Relaxed structures: YSc3InN5

Hydrostatic pressure was applied to YSc3InN5. The atoms and the lattice relaxed at each pressure.

YSc3InN5 (Imm2), relaxed in r2SCAN (VASP):
{"group": "Imm2", "cell": {"a": 3.272, "b": 4.654, "c": 16.265}, "sites": [["In", "2a", 0, 0, 0.8015], ["N", "2b", 0, 0.5, 0.2024], ["N", "2b", 0, 0.5, 0.4051], ["N", "2b", 0, 0.5, 0.6013], ["N", "2b", 0, 0.5, 0.7995], ["N", "2b", 0, 0.5, 0.9927], ["Sc", "2a", 0, 0, 0.2022], ["Sc", "2a", 0, 0, 0.3986], ["Sc", "2a", 0, 0, 0.9968], ["Y", "2a", 0, 0, 0.5998]]}

YSc3InN5 (Imm2), relaxed in PBE (CP2K):
{"group": "Imm2", "cell": {"a": 3.287, "b": 4.673, "c": 16.324}, "sites": [["In", "2a", 0, 0, 0.8014], ["N", "2b", 0, 0.5, 0.2013], ["N", "2b", 0, 0.5, 0.4066], ["N", "2b", 0, 0.5, 0.6018], ["N", "2b", 0, 0.5, 0.7996], ["N", "2b", 0, 0.5, 0.9924], ["Sc", "2a", 0, 0, 0.2018], ["Sc", "2a", 0, 0, 0.3988], ["Sc", "2a", 0, 0, 0.9967], ["Y", "2a", 0, 0, 0.5994]]}

YSc3InN5 (Imm2), at 5 GPa, relaxed in r2SCAN (VASP):
{"group": "Imm2", "cell": {"a": 3.246, "b": 4.615, "c": 16.133}, "sites": [["In", "2a", 0, 0, 0.8016], ["N", "2b", 0, 0.5, 0.2025], ["N", "2b", 0, 0.5, 0.4051], ["N", "2b", 0, 0.5, 0.6013], ["N", "2b", 0, 0.5, 0.7995], ["N", "2b", 0, 0.5, 0.9926], ["Sc", "2a", 0, 0, 0.2022], ["Sc", "2a", 0, 0, 0.3984], ["Sc", "2a", 0, 0, 0.997], ["Y", "2a", 0, 0, 0.5997]]}

YSc3InN5 (Imm2), at 5 GPa, relaxed in PBEsol (Quantum ESPRESSO):
{"group": "Imm2", "cell": {"a": 3.222, "b": 4.579, "c": 15.992}, "sites": [["In", "2a", 0, 0, 0.8018], ["N", "2b", 0, 0.5, 0.2021], ["N", "2b", 0, 0.5, 0.4059], ["N", "2b", 0, 0.5, 0.6016], ["N", "2b", 0, 0.5, 0.7995], ["N", "2b", 0, 0.5, 0.9923], ["Sc", "2a", 0, 0, 0.202], ["Sc", "2a", 0, 0, 0.3983], ["Sc", "2a", 0, 0, 0.997], ["Y", "2a", 0, 0, 0.5996]]}

YSc3InN5 (Imm2), at 5 GPa, relaxed in PBE (CP2K):
{"group": "Imm2", "cell": {"a": 3.259, "b": 4.631, "c": 16.182}, "sites": [["In", "2a", 0, 0, 0.8016], ["N", "2b", 0, 0.5, 0.2014], ["N", "2b", 0, 0.5, 0.4066], ["N", "2b", 0, 0.5, 0.6017], ["N", "2b", 0, 0.5, 0.7996], ["N", "2b", 0, 0.5, 0.9923], ["Sc", "2a", 0, 0, 0.2018], ["Sc", "2a", 0, 0, 0.3986], ["Sc", "2a", 0, 0, 0.9969], ["Y", "2a", 0, 0, 0.5994]]}

YSc3InN5 (Imm2), at 10 GPa, relaxed in r2SCAN (VASP):
{"group": "Imm2", "cell": {"a": 3.223, "b": 4.579, "c": 16.014}, "sites": [["In", "2a", 0, 0, 0.8018], ["N", "2b", 0, 0.5, 0.2025], ["N", "2b", 0, 0.5, 0.4051], ["N", "2b", 0, 0.5, 0.6013], ["N", "2b", 0, 0.5, 0.7995], ["N", "2b", 0, 0.5, 0.9925], ["Sc", "2a", 0, 0, 0.2022], ["Sc", "2a", 0, 0, 0.3983], ["Sc", "2a", 0, 0, 0.9971], ["Y", "2a", 0, 0, 0.5997]]}

YSc3InN5 (Imm2), at 10 GPa, relaxed in PBEsol (Quantum ESPRESSO):
{"group": "Imm2", "cell": {"a": 3.199, "b": 4.544, "c": 15.874}, "sites": [["In", "2a", 0, 0, 0.8019], ["N", "2b", 0, 0.5, 0.2022], ["N", "2b", 0, 0.5, 0.4059], ["N", "2b", 0, 0.5, 0.6016], ["N", "2b", 0, 0.5, 0.7995], ["N", "2b", 0, 0.5, 0.9922], ["Sc", "2a", 0, 0, 0.2019], ["Sc", "2a", 0, 0, 0.3982], ["Sc", "2a", 0, 0, 0.9971], ["Y", "2a", 0, 0, 0.5996]]}

YSc3InN5 (Imm2), at 10 GPa, relaxed in PBE (CP2K):
{"group": "Imm2", "cell": {"a": 3.235, "b": 4.593, "c": 16.054}, "sites": [["In", "2a", 0, 0, 0.8018], ["N", "2b", 0, 0.5, 0.2015], ["N", "2b", 0, 0.5, 0.4065], ["N", "2b", 0, 0.5, 0.6017], ["N", "2b", 0, 0.5, 0.7995], ["N", "2b", 0, 0.5, 0.9922], ["Sc", "2a", 0, 0, 0.2018], ["Sc", "2a", 0, 0, 0.3985], ["Sc", "2a", 0, 0, 0.9971], ["Y", "2a", 0, 0, 0.5994]]}

YSc3InN5 (Imm2), at 15 GPa, relaxed in r2SCAN (VASP):
{"group": "Imm2", "cell": {"a": 3.202, "b": 4.547, "c": 15.906}, "sites": [["In", "2a", 0, 0, 0.8019], ["N", "2b", 0, 0.5, 0.2026], ["N", "2b", 0, 0.5, 0.4052], ["N", "2b", 0, 0.5, 0.6013], ["N", "2b", 0, 0.5, 0.7994], ["N", "2b", 0, 0.5, 0.9925], ["Sc", "2a", 0, 0, 0.2021], ["Sc", "2a", 0, 0, 0.3982], ["Sc", "2a", 0, 0, 0.9972], ["Y", "2a", 0, 0, 0.5997]]}

YSc3InN5 (Imm2), at 15 GPa, relaxed in PBEsol (Quantum ESPRESSO):
{"group": "Imm2", "cell": {"a": 3.178, "b": 4.512, "c": 15.766}, "sites": [["In", "2a", 0, 0, 0.802], ["N", "2b", 0, 0.5, 0.2022], ["N", "2b", 0, 0.5, 0.4059], ["N", "2b", 0, 0.5, 0.6016], ["N", "2b", 0, 0.5, 0.7994], ["N", "2b", 0, 0.5, 0.9921], ["Sc", "2a", 0, 0, 0.2019], ["Sc", "2a", 0, 0, 0.398], ["Sc", "2a", 0, 0, 0.9973], ["Y", "2a", 0, 0, 0.5995]]}

YSc3InN5 (Imm2), at 15 GPa, relaxed in PBE (CP2K):
{"group": "Imm2", "cell": {"a": 3.212, "b": 4.559, "c": 15.938}, "sites": [["In", "2a", 0, 0, 0.802], ["N", "2b", 0, 0.5, 0.2015], ["N", "2b", 0, 0.5, 0.4065], ["N", "2b", 0, 0.5, 0.6016], ["N", "2b", 0, 0.5, 0.7995], ["N", "2b", 0, 0.5, 0.9921], ["Sc", "2a", 0, 0, 0.2018], ["Sc", "2a", 0, 0, 0.3983], ["Sc", "2a", 0, 0, 0.9973], ["Y", "2a", 0, 0, 0.5993]]}
